Relaxed structures: W4Nb3Mo

Biaxial strain was applied to W4Nb3Mo in the (001) plane. Positive strain is tensile. Indices refer to the conventional cell of the ordered crystal (Cm). The atoms and the rest of the lattice relaxed, so that the only stress is the imposed one.

W4Nb3Mo (Cm), relaxed in N12 (VASP):
{"group": "Cm", "cell": {"a": 5.532, "b": 9.027, "c": 5.544, "beta": 109.55}, "sites": [["Mo", "2a", 0.2487, 0.5, 0.8735], ["Nb", "2a", 0.249, 0, 0.8735], ["Nb", "4b", 0.4995, 0.252, 0.1254], ["W", "2a", 0.2529, 0.5, 0.3781], ["W", "2a", 0.253, 0, 0.3785], ["W", "4b", 0.4987, 0.2481, 0.6229]]}

W4Nb3Mo (Cm), relaxed in r2SCAN+D3(BJ) (our DFT code):
{"group": "Cm", "cell": {"a": 5.528, "b": 9.021, "c": 5.546, "beta": 109.53}, "sites": [["Mo", "2a", 0.0006, 0.5, 0.1268], ["Nb", "2a", 0.0003, 0, 0.1266], ["Nb", "4b", 0.2511, 0.2481, 0.8745], ["W", "2a", 0.498, 0.5, 0.6212], ["W", "2a", 0.498, 0, 0.6217], ["W", "4b", 0.2505, 0.2517, 0.3774]]}

W4Nb3Mo (Cm), relaxed in HISS+SOC (our DFT code):
{"group": "Cm", "cell": {"a": 5.514, "b": 9.051, "c": 5.55, "beta": 109.32}, "sites": [["Mo", "2a", 0.0005, 0.5, 0.1272], ["Nb", "2a", 0.0004, 0, 0.1267], ["Nb", "4b", 0.2518, 0.2473, 0.8746], ["W", "2a", 0.4979, 0, 0.6212], ["W", "2a", 0.498, 0.5, 0.6208], ["W", "4b", 0.2498, 0.2526, 0.3775]]}

W4Nb3Mo (Cm), relaxed in LDA (SIESTA):
{"group": "Cm", "cell": {"a": 5.492, "b": 8.962, "c": 5.505, "beta": 109.53}, "sites": [["Mo", "2a", 0.2495, 0.5, 0.8734], ["Nb", "2a", 0.2497, 0, 0.8734], ["Nb", "4b", 0.4991, 0.2516, 0.1255], ["W", "2a", 0.2517, 0.5, 0.378], ["W", "2a", 0.2518, 0, 0.3784], ["W", "4b", 0.4996, 0.2485, 0.6229]]}

W4Nb3Mo (Cm), -0.75% biaxial strain in the (001) plane, relaxed in r2SCAN (our DFT code):
{"group": "Cm", "cell": {"a": 5.509, "b": 8.992, "c": 5.616, "beta": 109.46}, "sites": [["Mo", "2a", 0.2493, 0.5, 0.8729], ["Nb", "2a", 0.2496, 0, 0.8732], ["Nb", "4b", 0.4989, 0.2519, 0.1256], ["W", "2a", 0.2521, 0.5, 0.3786], ["W", "2a", 0.2521, 0, 0.379], ["W", "4b", 0.4995, 0.2483, 0.6225]]}

W4Nb3Mo (Cm), -0.75% biaxial strain in the (001) plane, relaxed in PBEsol (our DFT code):
{"group": "Cm", "cell": {"a": 5.477, "b": 8.937, "c": 5.572, "beta": 109.4}, "sites": [["Mo", "2a", 0.0004, 0.5, 0.1268], ["Nb", "2a", 0.0001, 0, 0.1266], ["Nb", "4b", 0.2512, 0.2484, 0.8746], ["W", "2a", 0.4983, 0.5, 0.6214], ["W", "2a", 0.4983, 0, 0.6218], ["W", "4b", 0.2502, 0.2515, 0.3771]]}

W4Nb3Mo (Cm), -0.75% biaxial strain in the (001) plane, relaxed in r2SCAN+D3(BJ) (our DFT code):
{"group": "Cm", "cell": {"a": 5.487, "b": 8.954, "c": 5.589, "beta": 109.44}, "sites": [["Mo", "2a", 0.2495, 0.5, 0.8731], ["Nb", "2a", 0.2498, 0, 0.8733], ["Nb", "4b", 0.4988, 0.2518, 0.1255], ["W", "2a", 0.2519, 0.5, 0.3784], ["W", "2a", 0.2519, 0, 0.3789], ["W", "4b", 0.4997, 0.2483, 0.6226]]}

W4Nb3Mo (Cm), -0.75% biaxial strain in the (001) plane, relaxed in HSE06 (our DFT code):
{"group": "Cm", "cell": {"a": 5.475, "b": 8.992, "c": 5.6, "beta": 109.32}, "sites": [["Mo", "2a", 0.0007, 0.5, 0.127], ["Nb", "2a", 0.0004, 0, 0.1267], ["Nb", "4b", 0.2514, 0.2477, 0.8746], ["W", "2a", 0.4979, 0.5, 0.621], ["W", "2a", 0.498, 0, 0.6215], ["W", "4b", 0.2501, 0.2521, 0.3773]]}

W4Nb3Mo (Cm), +0.75% biaxial strain in the (001) plane, relaxed in r2SCAN (our DFT code):
{"group": "Cm", "cell": {"a": 5.593, "b": 9.128, "c": 5.536, "beta": 109.67}, "sites": [["Mo", "2a", 0.0009, 0.5, 0.1268], ["Nb", "2a", 0.0006, 0, 0.1266], ["Nb", "4b", 0.2508, 0.248, 0.8744], ["W", "2a", 0.4977, 0.5, 0.6211], ["W", "2a", 0.4977, 0, 0.6217], ["W", "4b", 0.2507, 0.2518, 0.3775]]}

W4Nb3Mo (Cm), +0.75% biaxial strain in the (001) plane, relaxed in PBEsol (our DFT code):
{"group": "Cm", "cell": {"a": 5.56, "b": 9.072, "c": 5.5, "beta": 109.7}, "sites": [["Mo", "2a", 0.0006, 0.5, 0.1266], ["Nb", "2a", 0.0003, 0, 0.1265], ["Nb", "4b", 0.2509, 0.2483, 0.8746], ["W", "2a", 0.4981, 0.5, 0.6215], ["W", "2a", 0.4981, 0, 0.622], ["W", "4b", 0.2505, 0.2516, 0.3772]]}

W4Nb3Mo (Cm), +0.75% biaxial strain in the (001) plane, relaxed in r2SCAN+D3(BJ) (our DFT code):
{"group": "Cm", "cell": {"a": 5.57, "b": 9.089, "c": 5.512, "beta": 109.68}, "sites": [["Mo", "2a", 0.2493, 0.5, 0.8733], ["Nb", "2a", 0.2495, 0, 0.8735], ["Nb", "4b", 0.4991, 0.2519, 0.1255], ["W", "2a", 0.2521, 0.5, 0.3782], ["W", "2a", 0.2522, 0, 0.3788], ["W", "4b", 0.4994, 0.2482, 0.6226]]}

W4Nb3Mo (Cm), +0.75% biaxial strain in the (001) plane, relaxed in HSE06 (our DFT code):
{"group": "Cm", "cell": {"a": 5.558, "b": 9.128, "c": 5.509, "beta": 109.4}, "sites": [["Mo", "2a", 0.0009, 0.5, 0.1266], ["Nb", "2a", 0.0008, 0, 0.1266], ["Nb", "4b", 0.251, 0.2476, 0.8746], ["W", "2a", 0.4976, 0.5, 0.6213], ["W", "2a", 0.4978, 0, 0.6218], ["W", "4b", 0.2505, 0.2523, 0.3773]]}

W4Nb3Mo (Cm), +1.5% biaxial strain in the (001) plane, relaxed in r2SCAN (our DFT code):
{"group": "Cm", "cell": {"a": 5.634, "b": 9.196, "c": 5.504, "beta": 109.85}, "sites": [["Mo", "2a", 0.249, 0.5, 0.8734], ["Nb", "2a", 0.2492, 0, 0.8735], ["Nb", "4b", 0.4993, 0.252, 0.1255], ["W", "2a", 0.2523, 0.5, 0.3782], ["W", "2a", 0.2525, 0, 0.3788], ["W", "4b", 0.4992, 0.2481, 0.6225]]}

W4Nb3Mo (Cm), +1.5% biaxial strain in the (001) plane, relaxed in PBEsol (our DFT code):
{"group": "Cm", "cell": {"a": 5.601, "b": 9.139, "c": 5.47, "beta": 109.88}, "sites": [["Mo", "2a", 0.2493, 0.5, 0.8736], ["Nb", "2a", 0.2495, 0, 0.8736], ["Nb", "4b", 0.4992, 0.2517, 0.1254], ["W", "2a", 0.252, 0.5, 0.3779], ["W", "2a", 0.252, 0, 0.3784], ["W", "4b", 0.4994, 0.2483, 0.6228]]}

W4Nb3Mo (Cm), +1.5% biaxial strain in the (001) plane, relaxed in N12 (VASP):
{"group": "Cm", "cell": {"a": 5.615, "b": 9.162, "c": 5.464, "beta": 109.73}, "sites": [["Mo", "2a", 0.2485, 0.5, 0.8739], ["Nb", "2a", 0.2487, 0, 0.8737], ["Nb", "4b", 0.4998, 0.2521, 0.1253], ["W", "2a", 0.2531, 0.5, 0.3778], ["W", "2a", 0.2533, 0, 0.3783], ["W", "4b", 0.4984, 0.248, 0.6229]]}

W4Nb3Mo (Cm), +1.5% biaxial strain in the (001) plane, relaxed in r2SCAN+D3(BJ) (our DFT code):
{"group": "Cm", "cell": {"a": 5.611, "b": 9.157, "c": 5.481, "beta": 109.85}, "sites": [["Mo", "2a", 0.0008, 0.5, 0.1265], ["Nb", "2a", 0.0006, 0, 0.1264], ["Nb", "4b", 0.2508, 0.2481, 0.8745], ["W", "2a", 0.4977, 0.5, 0.6213], ["W", "2a", 0.4978, 0, 0.6219], ["W", "4b", 0.2507, 0.2518, 0.3774]]}

W4Nb3Mo (Cm), +1.5% biaxial strain in the (001) plane, relaxed in HSE06 (our DFT code):
{"group": "Cm", "cell": {"a": 5.6, "b": 9.196, "c": 5.477, "beta": 109.55}, "sites": [["Mo", "2a", 0.2491, 0.5, 0.8736], ["Nb", "2a", 0.2491, 0, 0.8735], ["Nb", "4b", 0.4991, 0.2525, 0.1254], ["W", "2a", 0.2523, 0.5, 0.378], ["W", "2a", 0.2525, 0, 0.3786], ["W", "4b", 0.4994, 0.2476, 0.6227]]}

W4Nb3Mo (Cm), +1.5% biaxial strain in the (001) plane, relaxed in HISS+SOC (our DFT code):
{"group": "Cm", "cell": {"a": 5.596, "b": 9.186, "c": 5.477, "beta": 109.57}, "sites": [["Mo", "2a", 0.2492, 0.5, 0.8732], ["Nb", "2a", 0.2492, 0, 0.8734], ["Nb", "4b", 0.4986, 0.2529, 0.1254], ["W", "2a", 0.2523, 0, 0.3789], ["W", "2a", 0.2524, 0.5, 0.3785], ["W", "4b", 0.4998, 0.2472, 0.6226]]}

W4Nb3Mo (Cm), +1.5% biaxial strain in the (001) plane, relaxed in LDA (SIESTA):
{"group": "Cm", "cell": {"a": 5.575, "b": 9.096, "c": 5.439, "beta": 109.85}, "sites": [["Mo", "2a", 0.2493, 0.5, 0.8736], ["Nb", "2a", 0.2495, 0, 0.8736], ["Nb", "4b", 0.4993, 0.2516, 0.1255], ["W", "2a", 0.2519, 0.5, 0.3778], ["W", "2a", 0.252, 0, 0.3783], ["W", "4b", 0.4993, 0.2484, 0.6229]]}

W4Nb3Mo (Cm), +1.5% biaxial strain in the (001) plane, other dimensions held, relaxed in r2SCAN (our DFT code):
{"group": "Cm", "cell": {"a": 5.634, "b": 9.196, "c": 5.581, "beta": 109.8}, "sites": [["Mo", "2a", 0.0012, 0.5, 0.1271], ["Nb", "2a", 0.0009, 0, 0.1269], ["Nb", "4b", 0.2507, 0.2479, 0.8742], ["W", "2a", 0.4974, 0.5, 0.6209], ["W", "2a", 0.4974, 0, 0.6214], ["W", "4b", 0.2509, 0.252, 0.3776]]}

W4Nb3Mo (Cm), +1.5% biaxial strain in the (001) plane, other dimensions held, relaxed in PBEsol (our DFT code):
{"group": "Cm", "cell": {"a": 5.601, "b": 9.139, "c": 5.543, "beta": 109.81}, "sites": [["Mo", "2a", 0.2492, 0.5, 0.8732], ["Nb", "2a", 0.2494, 0, 0.8733], ["Nb", "4b", 0.4992, 0.2518, 0.1256], ["W", "2a", 0.2521, 0.5, 0.3782], ["W", "2a", 0.2522, 0, 0.3787], ["W", "4b", 0.4993, 0.2483, 0.6227]]}

W4Nb3Mo (Cm), +1.5% biaxial strain in the (001) plane, other dimensions held, relaxed in r2SCAN+D3(BJ) (our DFT code):
{"group": "Cm", "cell": {"a": 5.611, "b": 9.157, "c": 5.555, "beta": 109.8}, "sites": [["Mo", "2a", 0.001, 0.5, 0.1269], ["Nb", "2a", 0.0007, 0, 0.1267], ["Nb", "4b", 0.2508, 0.248, 0.8743], ["W", "2a", 0.4975, 0.5, 0.621], ["W", "2a", 0.4976, 0, 0.6216], ["W", "4b", 0.2508, 0.2519, 0.3776]]}

W4Nb3Mo (Cm), +1.5% biaxial strain in the (001) plane, other dimensions held, relaxed in HSE06 (our DFT code):
{"group": "Cm", "cell": {"a": 5.599, "b": 9.196, "c": 5.559, "beta": 109.6}, "sites": [["Mo", "2a", 0.2489, 0.5, 0.8731], ["Nb", "2a", 0.249, 0, 0.8732], ["Nb", "4b", 0.4992, 0.2526, 0.1256], ["W", "2a", 0.2525, 0.5, 0.3785], ["W", "2a", 0.2527, 0, 0.379], ["W", "4b", 0.4993, 0.2476, 0.6226]]}
